Relaxed structures: BaH2O7Br2

One point defect at a time was put into BaH2O7Br2: Br vacancy; O interstitial; Ar interstitial. The perfect cell has 24 atoms. Its lattice was held, and the atoms relaxed.

BaH2O7Br2 (C2/c), relaxed in r2SCAN+D3(BJ):
{"group": "C2/c", "cell": {"a": 12.798, "b": 7.865, "c": 9.023, "beta": 131.58}, "sites": [["Ba", "4e", 0, 0.1394, 0.75], ["Br", "8f", 0.1909, 0.4708, 0.1915], ["H", "8f", 0.0375, 0.2738, 0.3637], ["O", "4e", 0, 0.2028, 0.25], ["O", "8f", 0.1004, 0.3479, 0.6052], ["O", "8f", 0.1454, 0.0321, 0.132], ["O", "8f", 0.189, 0.4085, 0.0135]]}

A neutral Br vacancy in BaH2O7Br2 (C2/c), 24-atom cell, spin-polarized, relaxed in r2SCAN:
23
Lattice="6.4397 -3.97 0.0031 6.4397 3.97 0.0031 0.4122 -3.97 6.77" pbc="T T T"
O 8.766 -0.478 0.156
O 7.263 1.142 0.586
O 7.558 -3.665 1.04
H 5.009 -1.997 1.016
O 7.977 0.098 1.065
O 4.627 -2.51 1.746
Ba 11.555 -1.252 1.757
Br 2.232 -0.19 2.159
H 4.758 -1.993 2.557
O 9.323 -2.757 2.776
O 7.67 -4.75 3.359
O 5.873 0.744 3.641
O 4.192 -1.198 4.227
O 4.525 -4.159 4.274
H 8.649 -2.001 4.324
Br 11.249 -3.732 4.817
O 8.395 -1.462 5.089
Ba 1.941 -2.736 5.283
Br 5.556 -3.772 5.518
H 8.224 -2.069 5.837
O 5.834 -0.233 6.028
O 6.078 -5.239 6.093
O 4.512 -3.216 6.699

A neutral Br vacancy in BaH2O7Br2 (C2/c), 24-atom cell, spin-polarized, relaxed in PBEsol:
23
Lattice="6.3989 -3.9712 0.0013 6.3989 3.9712 0.0013 0.4077 -3.9712 6.6914" pbc="T T T"
O 8.678 -0.458 0.071
O 7.152 1.155 0.468
O 7.539 -3.651 1.039
H 4.968 -2.027 0.995
O 7.926 0.157 0.976
O 4.585 -2.552 1.739
Ba 11.525 -1.24 1.766
Br 2.263 -0.181 2.161
H 4.698 -2.02 2.563
O 9.305 -2.74 2.803
O 7.646 -4.782 3.339
O 5.876 0.765 3.605
O 4.185 -1.219 4.132
H 8.598 -1.961 4.211
O 4.491 -4.181 4.252
Br 11.188 -3.746 4.756
O 8.294 -1.415 4.974
Ba 1.936 -2.752 5.228
Br 5.528 -3.801 5.508
H 8.104 -2.035 5.73
O 5.801 -0.258 5.985
O 6.022 -5.288 6.097
O 4.474 -3.207 6.679

A neutral Br vacancy in BaH2O7Br2 (C2/c), 24-atom cell, spin-polarized, relaxed in r2SCAN+D3(BJ):
23
Lattice="6.3989 -3.9323 0.0023 6.3989 3.9323 0.0023 0.4087 -3.9323 6.7495" pbc="T T T"
O 8.74 -0.482 0.176
O 7.231 1.128 0.611
O 7.495 -3.615 1.031
H 4.986 -1.948 1
O 7.945 0.084 1.087
O 4.589 -2.453 1.729
Ba 11.465 -1.225 1.745
Br 2.205 -0.187 2.149
H 4.727 -1.941 2.542
O 9.264 -2.719 2.765
O 7.601 -4.693 3.353
O 5.84 0.731 3.611
O 4.149 -1.191 4.208
O 4.488 -4.123 4.26
H 8.59 -2.016 4.312
Br 11.175 -3.69 4.792
O 8.339 -1.48 5.081
Ba 1.93 -2.725 5.25
Br 5.523 -3.728 5.497
H 8.179 -2.084 5.833
O 5.8 -0.237 5.998
O 6.055 -5.192 6.068
O 4.479 -3.187 6.684

A neutral Br vacancy in BaH2O7Br2 (C2/c), 24-atom cell, spin-polarized, relaxed in HSE06:
23
Lattice="6.5037 -4.0454 0.0314 6.5037 4.0454 0.0314 0.446 -4.0454 6.7558" pbc="T T T"
O 8.755 -0.456 0.154
O 7.313 1.183 0.546
O 8.016 0.163 1.042
O 7.689 -3.748 1.099
H 5.044 -2.111 1.058
O 4.701 -2.64 1.792
Ba 11.735 -1.304 1.824
Br 2.301 -0.19 2.17
H 4.813 -2.114 2.597
O 9.426 -2.846 2.83
O 7.828 -4.873 3.371
O 5.939 0.76 3.695
O 4.298 -1.206 4.234
O 4.63 -4.249 4.307
H 8.741 -1.944 4.307
Br 11.388 -3.831 4.869
O 8.481 -1.404 5.066
Ba 1.968 -2.762 5.316
Br 5.638 -3.878 5.551
H 8.304 -2.017 5.803
O 6.121 -5.335 6.141
O 5.891 -0.24 6.052
O 4.605 -3.281 6.699

A neutral O interstitial in BaH2O7Br2 (C2/c), 24-atom cell, relaxed in r2SCAN:
25
Lattice="6.4397 -3.97 0.0031 6.4397 3.97 0.0031 0.4122 -3.97 6.77" pbc="T T T"
O 8.729 -0.778 0.079
O 7.075 1.171 0.743
H 5.067 -1.84 0.802
O 7.446 -3.648 0.956
Br 7.716 -0.278 1.295
O 4.723 -2.379 1.534
Ba 11.359 -1.122 1.644
Br 2.118 -0.255 2.035
H 4.703 -1.846 2.345
O 8.782 0.187 2.463
O 9.287 -2.832 2.62
O 7.591 -4.742 3.281
O 5.81 0.703 3.443
H 8.45 -2.126 3.886
O 4.166 -1.258 4.058
O 4.542 -4.201 4.197
Br 11.193 -3.774 4.63
O 7.951 -1.679 4.611
Ba 1.929 -2.912 5.056
Br 5.56 -3.738 5.42
O 8.958 -1.65 5.658
O 5.775 -0.229 5.861
O 6.185 -5.172 6.007
H 8.465 -2.125 6.372
O 4.503 -3.238 6.608

A neutral O interstitial in BaH2O7Br2 (C2/c), 24-atom cell, relaxed in PBEsol:
25
Lattice="6.3989 -3.9712 0.0013 6.3989 3.9712 0.0013 0.4077 -3.9712 6.6914" pbc="T T T"
O 8.681 -0.797 0.046
O 7.028 1.194 0.693
H 5.045 -1.855 0.78
O 7.401 -3.651 0.947
Br 7.66 -0.273 1.255
O 4.706 -2.408 1.526
Ba 11.287 -1.102 1.623
Br 2.119 -0.256 2.035
H 4.657 -1.868 2.35
O 8.734 0.194 2.428
O 9.235 -2.814 2.631
O 7.542 -4.767 3.272
O 5.784 0.729 3.376
H 8.383 -2.119 3.793
O 4.134 -1.268 3.956
O 4.526 -4.205 4.151
Br 11.11 -3.774 4.548
O 7.88 -1.659 4.536
Ba 1.917 -2.947 5
Br 5.538 -3.737 5.387
O 8.89 -1.641 5.573
O 5.731 -0.232 5.792
O 6.154 -5.181 6
H 8.386 -2.121 6.306
O 4.461 -3.215 6.56

A neutral O interstitial in BaH2O7Br2 (C2/c), 24-atom cell, relaxed in r2SCAN+D3(BJ):
25
Lattice="6.3989 -3.9323 0.0023 6.3989 3.9323 0.0023 0.4087 -3.9323 6.7495" pbc="T T T"
O 8.686 -0.769 0.078
O 7.023 1.165 0.743
H 5.033 -1.798 0.789
O 7.391 -3.6 0.949
Br 7.666 -0.284 1.292
O 4.678 -2.332 1.519
Ba 11.285 -1.103 1.637
Br 2.099 -0.26 2.024
H 4.666 -1.803 2.333
O 8.727 0.186 2.462
O 9.237 -2.806 2.61
O 7.526 -4.695 3.27
O 5.781 0.688 3.421
H 8.404 -2.122 3.875
O 4.126 -1.255 4.043
O 4.511 -4.167 4.184
Br 11.12 -3.734 4.61
O 7.903 -1.684 4.605
Ba 1.916 -2.886 5.041
Br 5.526 -3.695 5.403
O 8.915 -1.647 5.646
O 5.739 -0.234 5.84
O 6.161 -5.125 5.987
H 8.421 -2.116 6.364
O 4.468 -3.212 6.596

A neutral Ar interstitial in BaH2O7Br2 (C2/c), 24-atom cell, relaxed in r2SCAN:
25
Lattice="6.4397 -3.97 0.0031 6.4397 3.97 0.0031 0.4122 -3.97 6.77" pbc="T T T"
O 8.841 -0.672 0.016
H 4.93 -1.922 0.692
O 7.152 1.263 0.655
O 7.508 -3.625 0.897
Br 7.772 -0.193 1.196
O 4.441 -2.449 1.35
Ba 11.392 -1.139 1.668
Br 2.168 -0.231 2.001
H 4.428 -1.946 2.176
O 8.743 0.18 2.478
O 9.311 -2.826 2.636
O 7.601 -4.791 3.193
Ar 6.659 -1.987 3.356
O 5.721 0.821 3.518
O 4.01 -1.142 4.076
O 4.581 -4.147 4.234
H 8.893 -2.024 4.533
Br 11.154 -3.738 4.711
Ba 1.931 -2.83 5.044
O 8.88 -1.521 5.359
Br 5.551 -3.775 5.517
O 5.815 -0.345 5.814
H 8.392 -2.048 6.018
O 6.17 -5.233 6.057
O 4.482 -3.297 6.697

A neutral Ar interstitial in BaH2O7Br2 (C2/c), 24-atom cell, relaxed in PBEsol:
25
Lattice="6.3989 -3.9712 0.0013 6.3989 3.9712 0.0013 0.4077 -3.9712 6.6914" pbc="T T T"
O 7.097 1.272 0.596
H 4.899 -1.929 0.673
O 7.473 -3.617 0.89
Br 7.709 -0.194 1.166
O 4.403 -2.462 1.346
Ba 11.317 -1.121 1.638
Br 2.172 -0.221 2.013
H 4.397 -1.957 2.187
O 8.679 0.187 2.457
O 9.262 -2.8 2.665
O 7.541 -4.799 3.187
Ar 6.616 -1.987 3.315
O 5.695 0.828 3.443
O 3.973 -1.17 3.965
O 4.558 -4.156 4.174
H 8.838 -2.014 4.441
Br 11.063 -3.75 4.618
Ba 1.919 -2.85 4.992
O 8.832 -1.509 5.282
Br 5.528 -3.776 5.465
O 5.763 -0.354 5.74
O 6.14 -5.243 6.034
H 8.337 -2.042 5.956
O 4.445 -3.271 6.635
O 9.2 -4.671 6.687

A neutral Ar interstitial in BaH2O7Br2 (C2/c), 24-atom cell, relaxed in r2SCAN+D3(BJ):
25
Lattice="6.3989 -3.9323 0.0023 6.3989 3.9323 0.0023 0.4087 -3.9323 6.7495" pbc="T T T"
O 8.795 -0.662 0.003
H 4.904 -1.881 0.692
O 7.095 1.254 0.651
O 7.453 -3.579 0.894
Br 7.724 -0.2 1.185
O 4.405 -2.399 1.348
Ba 11.319 -1.118 1.664
Br 2.152 -0.233 1.994
H 4.404 -1.903 2.178
O 8.692 0.178 2.466
O 9.257 -2.794 2.631
O 7.543 -4.75 3.185
Ar 6.618 -1.965 3.344
O 5.694 0.819 3.505
O 3.98 -1.138 4.058
O 4.545 -4.111 4.224
H 8.832 -2.029 4.511
Br 11.084 -3.699 4.696
Ba 1.918 -2.814 5.026
O 8.831 -1.533 5.34
Br 5.513 -3.731 5.504
O 5.784 -0.353 5.796
O 6.143 -5.186 6.039
H 8.333 -2.052 5.997
O 4.442 -3.27 6.687

A neutral Ar interstitial in BaH2O7Br2 (C2/c), 24-atom cell, relaxed in HSE06:
25
Lattice="6.5037 -4.0454 0.0314 6.5037 4.0454 0.0314 0.446 -4.0454 6.7558" pbc="T T T"
O 8.885 -0.695 0.085
H 4.976 -2.019 0.704
O 7.253 1.272 0.675
O 7.632 -3.719 0.941
Br 7.835 -0.17 1.239
O 4.528 -2.558 1.378
Ba 11.506 -1.178 1.703
Br 2.218 -0.223 2.017
H 4.491 -2.038 2.187
O 8.803 0.197 2.506
O 9.402 -2.9 2.674
O 7.73 -4.866 3.223
Ar 6.743 -2.021 3.376
O 5.753 0.822 3.532
O 4.082 -1.145 4.08
O 4.68 -4.244 4.248
H 8.992 -2.007 4.567
Br 11.265 -3.822 4.738
Ba 1.977 -2.866 5.051
O 8.955 -1.487 5.376
Br 5.649 -3.875 5.514
O 5.852 -0.326 5.813
H 8.507 -2.026 6.049
O 6.231 -5.316 6.08
O 4.6 -3.349 6.668
